Relaxed structures from a DFT study of B on O's site in ZnO (P63mc)

They can include metastable forms and reference structures, such as a clean host or a free molecule. Learned potentials proposed many of the starting structures, and made any amorphous part.

A periodic cell (BO69Zn70, charge +3), relaxed in r2SCAN:
140
Lattice="9.7064 5.604 -5.2116 3.2355 11.208 5.2116 11.3242 -2.802 5.2116" pbc="T T T"
O 11.287 4.735 -3.225
O 8.127 4.761 -3.182
Zn 11.137 6.646 -2.901
Zn 8.332 6.67 -2.809
Zn 9.711 3.719 -2.606
Zn 6.503 3.772 -2.608
O 11.117 6.662 -0.698
O 12.937 9.344 -0.66
O 1.586 0.924 -0.587
O 9.706 3.731 -0.633
O 6.531 3.802 -0.621
O 12.891 3.815 -0.608
O 16.178 3.768 -0.565
O 14.492 6.563 -0.613
O 17.768 6.554 -0.559
O 8.667 6.698 -0.596
B 9.918 7.346 -0.62
O 9.847 8.758 -0.599
O 11.281 12.039 -0.628
O 19.437 3.749 -0.543
Zn 3.243 1.85 -0.02
Zn 6.49 1.896 0
Zn 9.697 1.867 0.032
Zn 12.899 1.938 0.017
Zn 4.842 4.607 -0.022
Zn 8.153 4.715 -0.001
Zn 11.272 4.696 0
Zn 14.54 4.692 0.004
Zn 17.798 4.682 0.041
Zn 12.907 7.51 -0.006
Zn 16.126 7.483 0.019
Zn 6.021 7.58 0.009
Zn 11.304 10.181 -0.001
Zn 14.551 10.282 -0.01
Zn 12.91 13.019 -0.007
Zn 8.374 8.275 0.886
O 6.604 7.523 1.876
O 8.116 10.144 1.89
O 4.843 -0.923 2.04
O 16.181 1.838 1.979
O 3.167 1.856 1.972
O 6.441 1.859 1.979
O 9.686 1.87 2.014
O 12.917 1.868 2
O 1.55 4.593 1.997
O 4.855 4.674 1.955
O 8.076 4.676 1.963
O 11.286 4.72 1.964
O 14.55 4.674 1.986
O 12.886 7.482 1.955
O 16.155 7.467 2.011
O 11.32 10.278 1.958
O 14.553 10.285 1.969
O 17.794 10.266 2.032
O 9.722 13.085 1.991
O 12.938 13.077 1.963
O 16.147 13.114 2.034
O 17.884 4.644 2.07
O 19.471 7.417 2.057
O 9.606 7.538 2.194
Zn 21.027 6.266 2.384
Zn 16.177 3.715 2.522
Zn 4.81 0.95 2.622
Zn 11.302 0.932 2.646
Zn 14.543 0.933 2.594
Zn 3.231 3.734 2.577
Zn 6.46 3.716 2.606
Zn 9.704 3.731 2.624
Zn 12.908 3.751 2.582
Zn 4.856 6.515 2.607
Zn 14.505 6.541 2.598
Zn 17.779 6.546 2.566
Zn 11.276 6.572 2.621
Zn 12.956 9.347 2.616
Zn 16.157 9.348 2.624
Zn 19.446 9.345 2.561
Zn 11.343 12.148 2.621
Zn 14.546 12.144 2.638
Zn 8.114 12.169 2.618
Zn 17.777 12.162 2.618
Zn 16.144 14.993 2.628
Zn 8.064 0.949 2.662
Zn 6.404 9.379 2.713
Zn 8.098 6.401 2.812
Zn 9.849 9.407 2.832
O 16.054 3.669 4.52
O 11.296 0.903 4.646
O 14.54 0.909 4.577
O 6.456 3.738 4.581
O 9.681 3.74 4.606
O 12.874 3.707 4.565
O 14.525 6.522 4.587
O 17.784 6.542 4.61
O 4.865 6.553 4.557
O 11.306 6.553 4.599
O 3.214 9.292 4.59
O 6.477 9.349 4.631
O 12.937 9.35 4.59
O 16.177 9.354 4.607
O 19.403 9.495 4.551
O 8.104 12.136 4.573
O 11.323 12.143 4.593
O 14.549 12.153 4.609
O 17.759 12.229 4.599
O 21.049 12.161 4.613
O 8.065 6.532 4.722
O 9.718 9.371 4.733
Zn 9.688 1.887 5.24
Zn 12.933 1.857 5.205
Zn 11.297 4.687 5.216
Zn 14.438 4.657 5.199
Zn 12.911 7.492 5.243
Zn 16.051 7.525 5.24
Zn 4.814 10.24 5.214
Zn 14.544 10.295 5.243
Zn 21.082 10.307 5.227
Zn 17.726 10.403 5.217
Zn 19.415 13.09 5.208
Zn 22.662 13.069 5.244
Zn 11.329 -0.934 5.317
Zn 8.059 4.635 5.28
Zn 6.443 7.48 5.29
Zn 9.711 7.475 5.292
Zn 19.041 7.834 5.251
Zn 8.087 10.297 5.296
Zn 11.366 10.308 5.309
O 14.571 4.632 7.176
O 11.354 4.676 7.192
O 12.946 7.486 7.216
O 16.162 7.461 7.206
O 17.801 10.233 7.192
O 14.553 10.277 7.218
O 9.708 7.479 7.259
O 11.337 10.284 7.273
Zn 12.93 3.681 7.812
Zn 11.332 6.54 7.845
Zn 14.524 6.504 7.826
Zn 16.155 9.352 7.844
Zn 12.953 9.343 7.885
Zn 9.706 9.352 7.871

A periodic cell (BO35Zn36, charge +3), relaxed in HSE06:
72
Lattice="9.7064 0 0 4.8532 8.406 0 0 0 10.4233" pbc="T T T"
Zn 6.461 1.842 0.03
Zn 8.085 4.662 0.034
Zn 11.385 4.665 0.028
Zn 12.955 7.389 0.026
Zn 9.728 1.827 0.062
O 3.204 1.826 1.911
O 9.735 7.431 1.898
O 6.469 7.481 1.912
O 6.527 1.811 2.031
O 4.871 4.632 1.95
O 8.145 4.616 2.033
O 11.296 4.604 2.013
O 12.961 7.487 2.014
Zn 1.48 0.987 2.248
Zn 8.275 0.994 2.369
Zn 9.721 3.502 2.364
Zn 4.83 0.879 2.491
Zn 3.251 3.691 2.544
Zn 6.486 3.705 2.544
Zn 4.878 6.505 2.542
Zn 8.104 6.55 2.495
Zn 11.327 6.506 2.576
O 1.376 1.047 4.447
O 4.698 0.87 4.493
B 9.886 1.732 4.524
O 3.237 3.693 4.529
O 4.87 6.517 4.528
O 8.043 6.681 4.493
O 8.648 1.073 4.565
O 9.837 3.135 4.57
O 6.483 3.71 4.572
O 11.344 6.497 4.572
Zn 3.106 1.862 5.155
Zn 6.023 1.962 5.178
Zn 11.329 4.591 5.16
Zn 4.773 4.689 5.177
Zn 7.747 4.997 5.189
Zn 9.736 7.434 5.184
Zn 12.989 7.466 5.156
Zn 6.384 7.555 5.155
Zn 8.393 2.622 6.081
O 6.614 1.871 7.037
O 8.132 4.504 7.04
O 3.237 1.819 7.112
O 4.874 4.629 7.139
O 11.327 4.627 7.121
O 6.486 7.45 7.112
O 9.725 7.433 7.145
O 12.957 7.444 7.117
O 9.632 1.883 7.375
Zn 1.597 0.915 7.792
Zn 4.849 0.886 7.771
Zn 3.245 3.697 7.776
Zn 4.863 6.503 7.779
Zn 8.103 6.528 7.774
Zn 11.353 6.492 7.77
Zn 6.428 3.728 7.876
Zn 8.114 0.759 7.988
Zn 9.85 3.755 8.002
O 4.891 0.916 9.722
O 3.247 3.714 9.743
O 4.858 6.505 9.745
O 8.104 6.482 9.724
O 11.356 6.495 9.747
O 1.612 0.914 9.777
O 6.495 3.7 9.8
O 8.097 0.892 9.908
O 9.726 3.712 9.92
Zn 3.261 1.847 10.339
Zn 6.482 7.426 10.343
Zn 9.736 7.435 10.342
Zn 4.854 4.647 10.391

A periodic cell (BO35Zn36, charge +2, net moment 1 μB), relaxed in HSE06:
72
Lattice="9.7064 0 0 4.8532 8.406 0 0 0 10.4233" pbc="T T T"
Zn 6.437 1.878 0.012
Zn 6.487 7.426 0
Zn 12.95 7.426 0.028
O 3.2 1.891 1.948
O 8.157 4.627 1.945
O 11.363 4.71 1.865
O 9.702 7.485 1.949
O 6.484 1.86 1.992
O 4.899 4.674 1.96
O 6.482 7.517 2.002
O 12.954 7.479 2.002
Zn 9.783 3.568 2.107
Zn 1.471 1.036 2.25
Zn 8.124 0.949 2.516
Zn 3.247 3.775 2.539
Zn 8.114 6.517 2.546
Zn 4.816 0.938 2.559
Zn 6.511 3.737 2.575
Zn 4.87 6.537 2.568
Zn 11.302 6.533 2.56
B 10.379 2.686 3.959
O 1.333 1.55 4.353
O 4.758 0.93 4.546
O 8.024 0.885 4.518
O 3.243 3.79 4.537
O 8.117 6.462 4.542
O 11.273 6.51 4.55
O 6.509 3.716 4.561
O 4.851 6.544 4.558
O 9.813 3.52 4.866
Zn 6.393 1.842 5.161
Zn 3.244 1.951 5.189
Zn 4.884 4.644 5.172
Zn 8.11 4.606 5.208
Zn 12.891 7.407 5.158
Zn 9.688 7.48 5.193
Zn 11.446 4.754 5.32
Zn 6.498 7.124 5.283
Zn 9.372 1.499 5.66
O 6.47 1.847 7.138
O 3.208 1.861 7.134
O 4.88 4.674 7.141
O 12.947 7.476 7.136
O 8.127 4.639 7.172
O 11.335 4.665 7.247
O 6.483 7.467 7.155
O 9.697 7.468 7.156
O 9.677 1.788 7.451
Zn 4.838 0.929 7.781
Zn 3.281 3.727 7.798
Zn 6.48 3.715 7.785
Zn 4.833 6.528 7.816
Zn 8.117 6.509 7.816
Zn 11.317 6.562 7.802
Zn 1.68 0.893 7.883
Zn 7.956 0.857 7.949
Zn 9.723 3.726 7.878
O 1.648 0.905 9.841
O 4.858 0.934 9.752
O 3.285 3.732 9.753
O 6.484 3.718 9.757
O 4.863 6.536 9.779
O 8.099 6.524 9.777
O 11.332 6.563 9.759
O 8.055 0.903 9.875
O 9.729 3.689 9.881
Zn 11.392 4.698 10.315
Zn 9.698 1.786 10.404
Zn 3.276 1.887 10.39
Zn 4.887 4.666 10.401
Zn 8.073 4.665 10.375
Zn 9.715 7.48 10.394

A periodic cell (BO35Zn36, charge +1), relaxed in HSE06:
72
Lattice="9.7064 0 0 4.8532 8.406 0 0 0 10.4233" pbc="T T T"
Zn 6.437 1.863 0.014
Zn 6.476 7.437 0.014
Zn 12.94 7.426 0.026
Zn 9.678 1.775 0.143
O 11.403 4.764 1.777
O 8.151 4.653 1.921
O 9.697 7.498 1.947
O 6.5 1.842 1.992
O 3.156 1.878 1.958
O 4.897 4.652 1.966
O 6.486 7.502 2.011
O 12.951 7.464 1.994
Zn 1.357 1.056 2.239
Zn 9.819 3.693 2.279
Zn 8.259 0.99 2.417
Zn 4.807 0.958 2.546
Zn 3.209 3.774 2.528
Zn 4.867 6.529 2.549
Zn 8.107 6.526 2.539
Zn 11.307 6.549 2.542
Zn 6.531 3.725 2.559
B 10.348 2.853 4.056
O 1.294 1.645 4.342
O 4.74 0.942 4.54
O 8.021 0.876 4.468
O 3.247 3.812 4.535
O 4.853 6.539 4.548
O 8.122 6.452 4.544
O 11.262 6.509 4.541
O 6.525 3.718 4.553
Zn 6.407 1.832 5.126
O 9.809 3.513 5.142
Zn 12.888 7.414 5.119
Zn 3.196 1.953 5.154
Zn 4.896 4.636 5.16
Zn 8.124 4.599 5.237
Zn 9.683 7.491 5.182
Zn 11.45 4.766 5.341
Zn 6.499 7.108 5.277
Zn 9.384 1.457 5.622
O 6.459 1.841 7.116
O 3.193 1.856 7.109
O 4.881 4.669 7.133
O 6.478 7.457 7.146
O 9.684 7.473 7.147
O 12.942 7.466 7.107
O 8.107 4.644 7.204
O 11.348 4.675 7.274
O 9.66 1.738 7.429
Zn 4.823 0.938 7.773
Zn 3.286 3.715 7.792
Zn 6.474 3.701 7.793
Zn 9.722 3.678 7.837
Zn 4.824 6.526 7.811
Zn 8.109 6.51 7.829
Zn 11.311 6.575 7.792
Zn 1.662 0.89 7.885
Zn 7.953 0.852 7.94
O 4.839 0.938 9.747
O 3.287 3.717 9.742
O 11.319 6.57 9.742
O 1.632 0.897 9.821
O 9.722 3.647 9.824
O 6.478 3.71 9.762
O 4.857 6.526 9.774
O 8.091 6.519 9.785
O 8.041 0.894 9.854
Zn 11.358 4.676 10.254
Zn 3.237 1.873 10.402
Zn 8.103 4.637 10.357
Zn 4.878 4.656 10.408
Zn 9.706 7.481 10.393

A periodic cell (BO35Zn36, charge -3), relaxed in HSE06:
72
Lattice="9.7064 0 0 4.8532 8.406 0 0 0 10.4233" pbc="T T T"
Zn 3.199 1.855 -0.001
Zn 6.529 1.852 0.005
Zn 6.474 7.547 0.01
Zn 9.711 7.474 0.031
Zn 12.953 7.544 0.004
Zn 9.705 1.899 0.143
Zn 4.866 4.689 0.073
O 11.377 4.744 1.947
O 3.346 1.884 1.957
O 6.353 1.874 1.959
O 4.868 4.697 2.034
O 8.071 4.732 1.957
O 6.535 7.417 1.967
O 12.867 7.375 1.954
O 9.701 7.468 2.009
B 9.687 1.8 2.154
Zn 9.736 3.75 2.533
Zn 1.7 0.939 2.597
Zn 8 0.897 2.572
Zn 3.216 3.73 2.583
Zn 6.515 3.72 2.582
Zn 4.854 6.63 2.58
Zn 4.846 0.911 2.657
Zn 8.096 6.528 2.651
Zn 11.296 6.528 2.654
Zn 9.705 1.83 4.518
O 4.853 0.929 4.628
O 6.461 3.748 4.584
O 3.254 3.751 4.585
O 9.713 3.85 4.63
O 4.855 6.54 4.585
O 8.101 6.532 4.625
O 11.312 6.528 4.626
O 1.762 0.866 4.7
O 7.946 0.858 4.685
Zn 6.454 1.899 5.242
Zn 4.86 4.687 5.201
Zn 8.085 4.656 5.224
Zn 11.337 4.655 5.229
Zn 12.945 7.447 5.236
Zn 6.471 7.451 5.241
Zn 9.707 7.473 5.243
Zn 3.259 1.902 5.253
O 9.709 1.863 6.997
O 3.271 1.896 7.228
O 6.442 1.897 7.216
O 4.859 4.678 7.191
O 8.065 4.68 7.202
O 11.359 4.678 7.206
O 6.472 7.44 7.219
O 12.948 7.434 7.213
O 9.711 7.474 7.219
Zn 1.567 0.968 7.703
Zn 8.141 0.964 7.689
Zn 9.709 3.666 7.691
Zn 11.327 6.533 7.85
Zn 4.859 0.934 7.86
Zn 3.25 3.748 7.857
Zn 6.469 3.747 7.856
Zn 4.857 6.538 7.86
Zn 8.092 6.533 7.851
O 1.636 0.946 9.67
O 8.069 0.932 9.653
O 9.714 3.77 9.652
O 4.859 0.931 9.819
O 6.467 3.749 9.822
O 3.259 3.752 9.823
O 4.861 6.544 9.825
O 8.095 6.549 9.81
O 11.325 6.548 9.808
Zn 8.139 4.649 10.421
Zn 11.292 4.649 10.413

A periodic cell (BO35Zn36, charge -1, net moment 2 μB), relaxed in HSE06:
72
Lattice="9.7064 0 0 4.8532 8.406 0 0 0 10.4233" pbc="T T T"
Zn 3.191 1.866 0.023
Zn 6.516 1.868 0.022
Zn 4.859 4.678 0.024
Zn 6.458 7.55 0.008
Zn 9.711 7.495 0.006
Zn 12.965 7.542 -0.001
O 3.232 1.812 2.001
O 6.481 1.815 2.001
B 9.718 1.826 1.966
O 4.855 4.618 1.994
O 8.05 4.726 1.951
O 11.366 4.716 1.954
O 6.499 7.39 1.974
O 12.925 7.391 1.968
O 9.714 7.468 1.984
Zn 9.703 3.795 2.486
Zn 4.854 0.924 2.62
Zn 3.21 3.688 2.59
Zn 6.504 3.694 2.587
Zn 4.86 6.507 2.591
Zn 8.11 6.543 2.629
Zn 11.313 6.537 2.624
Zn 1.599 0.819 2.72
Zn 8.101 0.819 2.698
O 9.713 3.766 4.538
O 4.863 0.924 4.599
O 3.247 3.725 4.578
O 6.475 3.725 4.575
O 4.861 6.514 4.585
O 8.107 6.536 4.603
O 11.322 6.537 4.6
O 1.688 0.881 4.708
O 8.038 0.885 4.684
Zn 9.716 1.859 5.061
Zn 3.27 1.874 5.236
Zn 6.459 1.875 5.229
Zn 4.862 4.652 5.206
Zn 8.094 4.659 5.175
Zn 11.333 4.658 5.174
Zn 6.475 7.421 5.247
Zn 12.954 7.426 5.241
Zn 9.714 7.475 5.234
O 9.706 1.893 7.088
O 3.255 1.885 7.208
O 6.452 1.884 7.202
O 4.855 4.671 7.191
O 8.061 4.695 7.151
O 11.356 4.692 7.151
O 6.461 7.46 7.213
O 9.71 7.486 7.211
O 12.955 7.457 7.208
Zn 8.105 0.952 7.749
Zn 9.707 3.758 7.698
Zn 1.598 0.954 7.757
Zn 3.236 3.744 7.839
Zn 6.475 3.743 7.835
Zn 8.088 6.544 7.833
Zn 11.327 6.542 7.832
Zn 4.854 0.946 7.866
Zn 4.855 6.527 7.856
O 9.708 3.888 9.637
O 1.599 0.976 9.719
O 8.097 0.966 9.709
O 4.855 0.966 9.836
O 3.239 3.747 9.813
O 6.477 3.746 9.809
O 4.859 6.546 9.825
O 8.08 6.592 9.798
O 11.34 6.587 9.799
Zn 9.692 2.035 10.361
Zn 8.096 4.713 10.404
Zn 11.324 4.705 10.402

A periodic cell (BO35Zn36, charge -2, net moment 1 μB), relaxed in HSE06:
72
Lattice="9.7064 0 0 4.8532 8.406 0 0 0 10.4233" pbc="T T T"
Zn 3.185 1.853 0.024
Zn 6.534 1.862 0.021
Zn 4.856 4.678 0.04
Zn 11.294 4.67 0.006
Zn 6.464 7.549 0.01
Zn 9.71 7.489 0.015
Zn 12.967 7.553 0.016
O 3.252 1.824 1.997
O 6.458 1.829 1.994
B 9.718 1.853 1.956
O 4.836 4.629 2.008
O 8.031 4.749 1.952
O 11.329 4.72 1.978
O 6.51 7.358 1.966
O 12.909 7.421 1.985
O 9.718 7.477 1.991
Zn 1.579 0.821 2.649
Zn 4.855 0.93 2.621
Zn 3.181 3.694 2.586
Zn 6.504 3.705 2.584
Zn 9.648 3.754 2.561
Zn 4.85 6.533 2.581
Zn 8.117 6.545 2.635
Zn 11.314 6.539 2.631
Zn 8.112 0.885 2.71
O 4.865 0.927 4.602
O 3.248 3.738 4.58
O 6.468 3.736 4.581
O 9.715 3.822 4.626
O 4.856 6.516 4.582
O 8.111 6.547 4.612
O 11.325 6.546 4.61
O 1.702 0.881 4.671
O 8.018 0.881 4.713
Zn 9.716 1.875 4.971
Zn 3.264 1.88 5.212
Zn 6.455 1.887 5.231
Zn 4.859 4.66 5.207
Zn 8.079 4.675 5.198
Zn 11.347 4.676 5.202
Zn 6.472 7.433 5.22
Zn 12.958 7.432 5.242
Zn 9.718 7.48 5.24
O 9.712 1.883 7.031
O 3.273 1.895 7.183
O 6.448 1.891 7.203
O 4.854 4.671 7.194
O 8.055 4.693 7.172
O 11.368 4.697 7.178
O 6.464 7.441 7.187
O 12.954 7.446 7.211
O 9.715 7.485 7.218
Zn 1.606 0.949 7.695
Zn 8.117 0.955 7.721
Zn 9.711 3.736 7.683
Zn 6.471 3.745 7.85
Zn 8.089 6.544 7.842
Zn 4.854 0.948 7.871
Zn 3.24 3.74 7.856
Zn 4.859 6.53 7.862
Zn 11.33 6.541 7.86
O 1.665 0.931 9.632
O 9.71 3.836 9.619
O 8.082 0.949 9.669
O 4.863 0.96 9.835
O 3.237 3.744 9.826
O 6.471 3.747 9.818
O 4.855 6.542 9.827
O 8.09 6.569 9.801
O 11.34 6.566 9.824
Zn 9.747 1.948 10.378
Zn 8.122 4.678 10.415

A periodic cell (BO35Zn36, net moment 3 μB), relaxed in HSE06:
72
Lattice="9.7064 0 0 4.8532 8.406 0 0 0 10.4233" pbc="T T T"
Zn 4.868 4.68 0.007
O 3.275 1.869 1.97
O 6.446 1.868 1.97
B 9.709 1.861 1.966
O 4.865 4.675 1.981
O 8.088 4.7 1.97
O 11.346 4.698 1.969
O 12.93 7.448 1.972
O 6.501 7.452 1.972
O 9.716 7.474 1.977
Zn 4.859 0.924 2.614
Zn 3.244 3.738 2.595
Zn 6.486 3.737 2.594
Zn 9.718 3.848 2.649
Zn 4.864 6.549 2.594
Zn 8.107 6.544 2.615
Zn 11.321 6.542 2.614
Zn 1.728 0.882 2.652
Zn 7.991 0.877 2.651
O 1.659 0.922 4.62
O 4.863 0.934 4.587
O 8.068 0.92 4.621
O 3.251 3.743 4.575
O 6.48 3.742 4.575
O 9.718 3.775 4.619
O 4.864 6.542 4.575
O 8.104 6.545 4.588
O 11.33 6.544 4.587
Zn 9.716 1.873 5.145
Zn 3.265 1.887 5.22
Zn 6.464 1.887 5.219
Zn 4.867 4.677 5.206
Zn 8.082 4.684 5.218
Zn 11.357 4.684 5.22
Zn 6.482 7.456 5.219
Zn 9.718 7.478 5.223
Zn 12.955 7.455 5.219
O 9.712 1.872 7.14
O 3.256 1.882 7.188
O 6.464 1.881 7.188
O 4.862 4.674 7.185
O 8.082 4.68 7.187
O 11.346 4.679 7.188
O 6.477 7.46 7.187
O 9.713 7.476 7.197
O 12.951 7.459 7.188
Zn 1.627 0.936 7.754
Zn 4.859 0.935 7.827
Zn 8.091 0.935 7.755
Zn 3.248 3.742 7.828
Zn 6.474 3.741 7.828
Zn 9.713 3.742 7.755
Zn 4.86 6.537 7.829
Zn 8.095 6.541 7.827
Zn 11.329 6.541 7.826
O 1.648 0.933 9.727
O 8.082 0.932 9.728
O 9.719 3.765 9.729
O 4.864 0.94 9.799
O 3.249 3.745 9.803
O 6.484 3.744 9.803
O 4.865 6.548 9.804
O 8.1 6.547 9.799
O 11.335 6.547 9.798
Zn 9.719 1.878 10.271
Zn 3.24 1.872 10.411
Zn 6.491 1.871 10.412
Zn 8.111 4.675 10.415
Zn 11.33 4.675 10.411
Zn 6.485 7.494 10.417
Zn 9.719 7.48 10.422
Zn 12.954 7.492 10.415

A periodic cell (BO35Zn36, charge +3), relaxed in DD-RSH-CAM:
72
Lattice="9.7064 0 0 4.8532 8.406 0 0 0 10.4233" pbc="T T T"
Zn 6.461 1.838 0.028
Zn 8.088 4.66 0.03
Zn 11.383 4.667 0.025
Zn 12.954 7.389 0.025
O 3.212 1.833 1.907
O 4.87 4.635 1.949
O 9.729 7.434 1.901
O 6.469 7.471 1.908
O 6.516 1.816 2.029
O 8.135 4.621 2.029
O 11.305 4.614 2.01
O 12.957 7.479 2.013
Zn 1.508 0.971 2.261
Zn 8.25 0.981 2.381
Zn 9.724 3.533 2.377
Zn 4.827 0.879 2.498
Zn 3.251 3.694 2.546
Zn 6.481 3.707 2.545
Zn 4.875 6.507 2.544
Zn 8.103 6.551 2.5
Zn 11.323 6.51 2.58
O 1.368 1.051 4.449
O 4.692 0.875 4.499
B 9.887 1.732 4.522
O 3.232 3.695 4.533
O 4.867 6.517 4.532
O 8.035 6.678 4.499
O 8.658 1.08 4.58
O 9.838 3.122 4.584
O 6.474 3.713 4.57
O 11.34 6.502 4.577
Zn 3.1 1.866 5.154
Zn 6.026 1.964 5.171
Zn 11.337 4.598 5.169
Zn 4.772 4.688 5.175
Zn 7.75 4.985 5.179
Zn 9.725 7.438 5.179
Zn 12.991 7.454 5.167
Zn 6.379 7.556 5.154
Zn 8.407 2.606 6.094
O 6.625 1.873 7.024
O 8.138 4.494 7.027
O 3.239 1.823 7.112
O 4.881 4.625 7.139
O 11.336 4.63 7.127
O 6.487 7.449 7.112
O 9.726 7.434 7.144
O 12.96 7.438 7.124
O 9.63 1.887 7.41
Zn 1.602 0.914 7.788
Zn 4.845 0.884 7.771
Zn 3.251 3.7 7.78
Zn 4.868 6.499 7.781
Zn 8.104 6.531 7.774
Zn 11.352 6.495 7.773
Zn 6.439 3.724 7.87
Zn 8.106 0.758 7.98
Zn 9.847 3.767 7.991
O 4.89 0.914 9.721
O 3.248 3.714 9.748
O 4.857 6.502 9.749
O 8.103 6.481 9.723
O 11.354 6.497 9.749
O 1.625 0.906 9.769
O 6.496 3.697 9.8
O 8.086 0.882 9.901
O 9.729 3.725 9.911
Zn 3.263 1.847 10.338
Zn 6.481 7.424 10.341
Zn 9.734 7.433 10.346
Zn 9.726 1.829 10.406
Zn 4.857 4.644 10.392

A periodic cell (BO35Zn36, charge +2, net moment 1 μB), relaxed in DD-RSH-CAM:
72
Lattice="9.7064 0 0 4.8532 8.406 0 0 0 10.4233" pbc="T T T"
Zn 6.437 1.876 0.013
Zn 12.949 7.429 0.03
O 11.379 4.728 1.848
O 3.218 1.894 1.943
O 8.142 4.639 1.934
O 6.473 1.861 1.995
O 4.896 4.675 1.964
O 6.484 7.509 2.001
O 9.699 7.481 1.955
O 12.951 7.473 2.006
Zn 9.788 3.631 2.086
Zn 1.526 1.015 2.274
Zn 3.244 3.777 2.535
Zn 4.818 0.935 2.564
Zn 8.073 0.922 2.553
Zn 6.507 3.737 2.574
Zn 4.869 6.537 2.57
Zn 8.111 6.516 2.551
Zn 11.303 6.534 2.564
B 10.394 2.686 3.959
O 1.332 1.555 4.363
O 3.243 3.79 4.538
O 8.119 6.454 4.55
O 4.757 0.929 4.552
O 8.016 0.877 4.55
O 6.507 3.713 4.562
O 4.852 6.536 4.561
O 11.275 6.508 4.556
O 9.822 3.505 4.863
Zn 6.39 1.844 5.171
Zn 3.247 1.959 5.195
Zn 4.881 4.641 5.174
Zn 8.112 4.596 5.208
Zn 12.893 7.399 5.165
Zn 9.689 7.476 5.197
Zn 11.441 4.747 5.315
Zn 6.498 7.115 5.285
Zn 9.387 1.516 5.657
O 6.464 1.849 7.146
O 3.209 1.862 7.139
O 4.879 4.672 7.142
O 12.948 7.471 7.141
O 8.124 4.638 7.17
O 11.338 4.667 7.244
O 6.482 7.462 7.155
O 9.697 7.466 7.159
O 9.672 1.787 7.462
Zn 4.836 0.926 7.784
Zn 3.28 3.73 7.798
Zn 6.478 3.716 7.786
Zn 4.834 6.525 7.817
Zn 8.118 6.509 7.814
Zn 11.317 6.561 7.803
Zn 1.68 0.889 7.877
Zn 7.952 0.854 7.94
Zn 9.724 3.732 7.869
O 3.287 3.732 9.749
O 1.655 0.903 9.836
O 4.857 0.933 9.755
O 6.479 3.716 9.757
O 4.861 6.537 9.781
O 8.098 6.529 9.775
O 11.333 6.569 9.758
O 8.046 0.899 9.865
O 9.727 3.707 9.876
Zn 9.695 1.792 10.317
Zn 11.399 4.704 10.304
Zn 3.278 1.888 10.387
Zn 4.885 4.667 10.403
Zn 8.063 4.67 10.367
Zn 6.484 7.426 10.422
Zn 9.714 7.479 10.395

A periodic cell (BO35Zn36, charge +1), relaxed in DD-RSH-CAM:
72
Lattice="9.7064 0 0 4.8532 8.406 0 0 0 10.4233" pbc="T T T"
Zn 6.436 1.863 0.014
Zn 6.476 7.435 0.01
Zn 12.94 7.428 0.027
Zn 9.68 1.78 0.062
O 11.414 4.769 1.768
O 8.14 4.655 1.916
O 6.482 1.846 1.994
O 3.171 1.882 1.953
O 4.895 4.658 1.969
O 6.489 7.495 2.009
O 9.695 7.494 1.952
O 12.945 7.456 1.997
Zn 9.824 3.722 2.246
Zn 1.402 1.042 2.252
Zn 8.201 0.963 2.451
Zn 3.211 3.776 2.527
Zn 8.105 6.521 2.541
Zn 11.306 6.545 2.543
Zn 4.805 0.953 2.552
Zn 6.524 3.726 2.559
Zn 4.866 6.532 2.553
B 10.363 2.858 4.058
O 1.294 1.654 4.35
O 4.738 0.938 4.546
O 8.012 0.871 4.502
O 3.248 3.814 4.538
O 8.124 6.445 4.55
O 11.266 6.511 4.545
O 6.522 3.714 4.555
O 4.853 6.533 4.554
Zn 6.4 1.833 5.138
O 9.817 3.507 5.136
Zn 12.89 7.409 5.129
Zn 3.201 1.964 5.159
Zn 4.893 4.635 5.163
Zn 8.124 4.59 5.237
Zn 9.684 7.485 5.185
Zn 11.447 4.765 5.339
Zn 6.5 7.098 5.279
Zn 9.397 1.479 5.62
O 6.454 1.844 7.126
O 3.194 1.859 7.114
O 4.879 4.667 7.135
O 6.477 7.452 7.144
O 9.685 7.471 7.15
O 12.944 7.463 7.115
O 8.103 4.644 7.199
O 11.353 4.679 7.271
O 9.658 1.739 7.438
Zn 4.822 0.934 7.774
Zn 3.284 3.717 7.794
Zn 6.472 3.705 7.795
Zn 9.724 3.686 7.823
Zn 4.826 6.522 7.811
Zn 8.111 6.509 7.827
Zn 11.312 6.574 7.796
Zn 1.663 0.887 7.877
Zn 7.953 0.851 7.933
O 4.84 0.936 9.749
O 3.288 3.717 9.742
O 11.32 6.574 9.742
O 1.643 0.892 9.812
O 8.031 0.889 9.846
O 6.476 3.71 9.764
O 9.722 3.669 9.81
O 4.856 6.526 9.775
O 8.091 6.522 9.783
Zn 11.364 4.682 10.249
Zn 3.241 1.875 10.398
Zn 8.096 4.642 10.354
Zn 4.877 4.656 10.41
Zn 9.706 7.48 10.393
